InBGe (P63/mmc)

InBGe was built from InBC (P63/mmc; itself made from LiBC by substitution) by replacing C by Ge.

Method
Our DFT code relaxed the cell in r2SCAN, with our DFT code's soft PAW datasets, plane waves to 500 eV, Gaussian smearing of 0.1 eV. A copy was also relaxed with PBEsol (GPAW) and the machine-learned potential PET-OMAD-S.

Computing times, on virtual CPUs of a shared Intel Xeon (Granite Rapids) server
Method | k-points | One run
r2SCAN (our DFT code) | 14×14×3 | not given
r2SCAN (GPAW) | 14×14×3 | 2.8 min on 2 CPUs
PBEsol (GPAW) | 14×14×3 | 51 s on 2 CPUs
SCAN (GPAW) | 14×14×3 | 2.3 min on 2 CPUs
PET-OMAD-S | n/a | under 1 s on 1 CPU
One run is the wall time to compute the 6-atom cell from scratch, at fixed geometry with those k-points, plus any analysis of its bands, orbitals and charges, which differs between methods.

The cell's proportions changed by 25% as it relaxed. A machine-learned potential finds that this structure, once disturbed, distorts and gains at least 90 meV per atom. The density of states is a broadened average over interpolated bands, and can be 20% or more from the value at the Fermi level itself. A review of the runs doubts the density of states, as the k-mesh, or the interpolation on it, may be too coarse.

Structure
The crystal is hexagonal (P63/mmc). Its primitive cell in JSON:
{"lattice_angstrom": [[3.5186, 0.0, 0.0], [-1.7593, 3.0472, 0.0], [0.0, 0.0, 10.6208]], "species": ["B", "B", "Ge", "Ge", "In", "In"], "fractional": [[0.3333, 0.6667, 0.25], [0.6667, 0.3333, 0.75], [0.3333, 0.6667, 0.75], [0.6667, 0.3333, 0.25], [0.0, 0.0, 0.0], [0.0, 0.0, 0.5]]}

Stability
At 0 K, PET-OMAD-S finds it unstable, with imaginary vibration at the zone centre (down to 30i cm⁻¹). In r2SCAN it is unstable against its elements.

Properties
Property | Method and value
Formation energy (eV/atom) | r2SCAN gives 0.437, PBEsol gives 0.441, PET-OMAD-S gives 0.424
Volume per atom (Å³) | r2SCAN gives 18.98, PBEsol gives 18.29, PET-OMAD-S gives 18.63
Bulk modulus (GPa) | PET-OMAD-S gives 64
Density of states at E_F (states/eV per atom) | r2SCAN gives 0.27, PBEsol gives 0.29

It has no band gap in r2SCAN. With 18×18×4 k-points in place of 14×14×3, r2SCAN gives a density of states at E_F of 0.21 states/eV per atom.